Relaxed structures: BaRuO3

One point defect at a time was put into BaRuO3: Ru vacancy; Ba vacancy (site 1 of 2). The perfect cell has 40 atoms. Its lattice was held, and the atoms relaxed.

BaRuO3 (P63/mmc), relaxed in PBEsol (VASP):
{"group": "P6_3/mmc", "cell": {"a": 5.703, "c": 9.455}, "sites": [["Ba", "2a", 0, 0, 0], ["Ba", "2d", "1/3", "2/3", 0.75], ["O", "6g", 0, 0.5, 0], ["O", "6h", 0.1773, 0.3545, 0.25], ["Ru", "4f", "1/3", "2/3", 0.1167]]}

A neutral Ru vacancy in BaRuO3 (P63/mmc), 40-atom cell, relaxed in PBEsol (VASP):
39
Lattice="5.7029 0 0 -2.8514 4.9388 0 0 0 18.9109" pbc="T T T"
Ba 0 0 0.028
O -1.425 2.47 0.015
O 1.425 2.47 0.015
O 0 4.938 0.015
Ru 2.851 1.646 1.113
O 1.523 0.879 2.362
O 4.18 0.879 2.362
O 2.851 3.181 2.362
Ba 0 3.293 2.419
Ru 2.851 1.646 3.647
O -1.423 2.471 4.718
O 1.423 2.471 4.718
O 0 4.935 4.718
Ba 0 0 4.771
Ru 0 3.293 5.911
O 0 1.725 6.897
O -1.357 4.076 6.897
O 1.357 4.076 6.897
Ba 2.851 1.646 7.16
Ba 0 0 9.072
O 2.851 0.106 9.557
O 1.518 2.416 9.557
O 4.185 2.416 9.557
Ru 2.851 1.646 10.575
Ba 0 3.293 11.598
O 1.523 0.879 11.922
O 4.18 0.879 11.922
O 2.851 3.18 11.922
Ru 2.851 1.646 13.123
Ba 0 0 14.082
O -1.425 2.47 14.237
O 1.425 2.47 14.237
O 0 4.938 14.237
Ru 0 3.293 15.307
Ba 2.851 1.646 16.554
O 0 1.757 16.578
O -1.33 4.06 16.578
O 1.33 4.06 16.578
Ru 0 3.293 17.828

A neutral Ba vacancy (site 1 of 2) in BaRuO3 (P63/mmc), 40-atom cell, relaxed in PBEsol (VASP):
{"group": "P-6m2", "cell": {"a": 5.703, "c": 18.911}, "sites": [["Ba", "1b", 0, 0, 0.5], ["Ba", "2h", "1/3", "2/3", 0.2476], ["Ba", "2i", "2/3", "1/3", 0.1084], ["Ba", "2i", "2/3", "1/3", 0.3719], ["O", "3j", 0.0325, 0.5162, 0], ["O", "3k", 0.0224, 0.5112, 0.5], ["O", "6n", 0.1668, 0.3335, 0.3744], ["O", "6n", 0.1693, 0.3387, 0.1262], ["O", "6n", 0.3085, 0.1543, 0.2486], ["Ru", "2g", 0, 0, 0.1797], ["Ru", "2g", 0, 0, 0.3151], ["Ru", "2h", "1/3", "2/3", 0.067], ["Ru", "2h", "1/3", "2/3", 0.433]]}
